Relaxed structures: SrAg2GaGe

One point defect at a time was put into SrAg2GaGe: Ag vacancy; Ge interstitial. The perfect cell has 25 atoms. Its lattice was held, and the atoms relaxed.

A neutral Ag vacancy in SrAg2GaGe (I4mm), 25-atom cell, relaxed in r2SCAN:
24
Lattice="-2.2615 6.7845 5.2738 -6.7845 -2.2615 -5.2738 -6.7845 -2.2615 5.2738" pbc="T T T"
Sr -6.785 -2.262 -5.251
Ag -9.049 -2.366 -2.675
Ag -6.688 0.057 -2.667
Ga -6.785 -2.262 -1.308
Sr -9.075 -0.003 -0.123
Sr -4.537 0.037 0.13
Ge -11.296 -2.201 1.085
Ge -11.319 2.201 1.085
Ge -6.785 -2.262 1.19
Ge -2.277 2.239 1.366
Ge -6.769 2.284 1.366
Ag -9.073 -2.136 2.575
Ag -11.308 0 2.637
Ag -6.874 -0.012 2.608
Ag -9.143 2.204 2.607
Ag -6.782 4.627 2.598
Ga -4.552 -0.082 3.877
Ga -4.494 4.605 3.877
Ga -13.535 0.002 4.146
Ga -9.08 -0.002 4.146
Sr -6.756 2.265 5.15
Sr -11.294 2.224 5.404
Ag -6.757 4.397 7.848
Ag -8.956 2.274 7.882

A neutral Ag vacancy in SrAg2GaGe (I4mm), 25-atom cell, relaxed in PBEsol:
24
Lattice="-2.2391 6.7174 5.2216 -6.7174 -2.2391 -5.2216 -6.7174 -2.2391 5.2216" pbc="T T T"
Sr -6.717 -2.239 -5.214
Ag -8.952 -2.359 -2.655
Ag -6.646 0.054 -2.648
Ga -6.717 -2.239 -1.3
Sr -8.975 -0.008 -0.108
Sr -4.49 0.02 0.106
Ge -11.196 -2.173 1.088
Ge -11.196 2.173 1.088
Ge -6.717 -2.239 1.209
Ge -2.309 2.207 1.392
Ge -6.648 2.271 1.392
Ag -8.994 -2.129 2.556
Ag -11.196 0 2.603
Ag -6.83 -0.011 2.585
Ag -9.028 2.185 2.574
Ag -6.722 4.598 2.567
Ga -4.516 -0.023 3.799
Ga -4.44 4.501 3.799
Ga -13.386 -0.002 4.101
Ga -9.005 0.002 4.101
Sr -6.699 2.247 5.114
Sr -11.184 2.219 5.328
Ag -8.845 2.251 7.807
Ag -6.68 4.368 7.777

A neutral Ge interstitial in SrAg2GaGe (I4mm), 25-atom cell, relaxed in r2SCAN:
26
Lattice="-2.2615 6.7845 5.2738 -6.7845 -2.2615 -5.2738 -6.7845 -2.2615 5.2738" pbc="T T T"
Sr -6.785 -2.262 -5.185
Ag -9.039 -2.324 -2.656
Ag -6.7 0.03 -2.494
Ga -6.785 -2.262 -1.235
Sr -4.492 -0.481 0.054
Sr -9.032 -0.006 0.058
Ag -4.523 2.262 0.251
Ge -6.785 -2.262 1.268
Ge -11.341 -2.172 1.258
Ge -11.274 2.172 1.258
Ge -6.889 2.247 1.391
Ge -2.157 2.276 1.391
Ag -6.791 4.585 2.617
Ag -9.05 -2.243 2.726
Ag -6.884 -0.066 2.694
Ag -11.308 0 2.718
Ag -9.131 2.232 2.78
Ge -4.523 2.262 2.861
Ga -4.593 0 4.037
Ga -4.453 4.523 4.037
Ga -13.578 0.02 4.153
Ga -9.037 -0.02 4.153
Sr -6.798 2.268 5.332
Sr -11.339 2.742 5.328
Ag -8.947 2.328 7.968
Ag -6.781 4.505 8

A neutral Ge interstitial in SrAg2GaGe (I4mm), 25-atom cell, relaxed in PBEsol:
26
Lattice="-2.2391 6.7174 5.2216 -6.7174 -2.2391 -5.2216 -6.7174 -2.2391 5.2216" pbc="T T T"
Sr -6.717 -2.239 -5.12
Ag -8.989 -2.257 -2.635
Ag -6.636 0.039 -2.475
Ga -6.717 -2.239 -1.264
Sr -4.455 -0.476 0.013
Sr -8.945 -0.009 0.064
Ag -4.478 2.239 0.288
Ge -6.717 -2.239 1.25
Ge -11.212 -2.167 1.289
Ge -11.179 2.167 1.289
Ge -6.849 2.204 1.369
Ge -2.107 2.274 1.369
Ag -6.685 4.496 2.586
Ag -8.941 -2.234 2.686
Ag -6.789 -0.064 2.66
Ag -11.196 0 2.71
Ag -9.038 2.2 2.747
Ge -4.478 2.239 2.861
Ga -4.559 -0.016 4.022
Ga -4.397 4.494 4.022
Ga -13.453 0.035 4.09
Ga -8.939 -0.035 4.09
Sr -11.219 2.715 5.235
Sr -6.729 2.248 5.286
Ag -8.885 2.303 7.881
Ag -6.733 4.473 7.907
